Crystal record: LiPO2 (R-3m)

This crystal was derived from LiSbO2 (R-3m; itself made from NiO by substitution) by replacing Sb by P.

Structure relaxed by PBE in the program VASP. Also run on that structure: the hybrid HSE06@PBE (GPAW). Relaxed separately: the machine-learned potential MACE-MPA-0.

Computing times, on virtual CPUs of a shared server
Method | k-points | One run
PBE (VASP) | 10×10×10 | not given
MS2 (VASP) | 10×10×10 | not given
HSE06@PBE (GPAW) | 6×6×6 | 5.6 min on 2 CPUs
MACE-MPA-0 | n/a | under 1 s on 1 CPU
One run is the wall time to compute the 4-atom cell from scratch, at fixed geometry with those k-points, plus any analysis of its bands, orbitals and charges, which differs between methods.

A machine-learned potential finds that this structure, once disturbed, distorts and gains at least 739 meV per atom. The HSE06@PBE k-mesh misses a band edge, which was reached by a step of 0.23 eV along the PBE bands. The formation energy's elemental references include orthorhombic P. In PBE, the valence edge lies off the points of symmetry and was only roughly located, which at times puts the hole mass 10% or more off.

The crystal is trigonal (R-3m). Its primitive cell in POSCAR format:
LiPO2
1.0
1.5178 2.6288 0
-1.5178 2.6288 0
0 -1.7526 4.9508
Li O P
1 2 1
Direct
0 0 0
0.754 0.754 0.2619
0.246 0.246 0.7381
0.5 0.5 0.5

Li has 6 O at 2.18 Å; P has 6 O at 2.11 Å.

At 0 K, PBE finds it unstable, with imaginary vibration at the zone centre (down to 386i cm⁻¹).

Property | Method and value
Band gap (eV) | PBE gives 0.62, HSE06@PBE gives 1.68
Formation energy (eV/atom) | PBE gives −1.090, MACE-MPA-0 gives −1.131
Volume per atom (Å³) | PBE gives 9.88, MACE-MPA-0 gives 9.69
Bulk modulus (GPa) | PBE gives 108, MACE-MPA-0 gives 76
Harmonic-mean hole mass (m_e) | PBE gives 1.03
Shear modulus (GPa) | PBE gives 54, MACE-MPA-0 gives 23
Debye temperature from elasticity (K) | PBE gives 664, MACE-MPA-0 gives 437
Highest TO phonon at Γ (cm⁻¹) | PBE gives 537, MACE-MPA-0 gives 496

In PBE the gap is indirect; the valence edge is mainly O p and P s; the conduction edge is mainly P p and O s.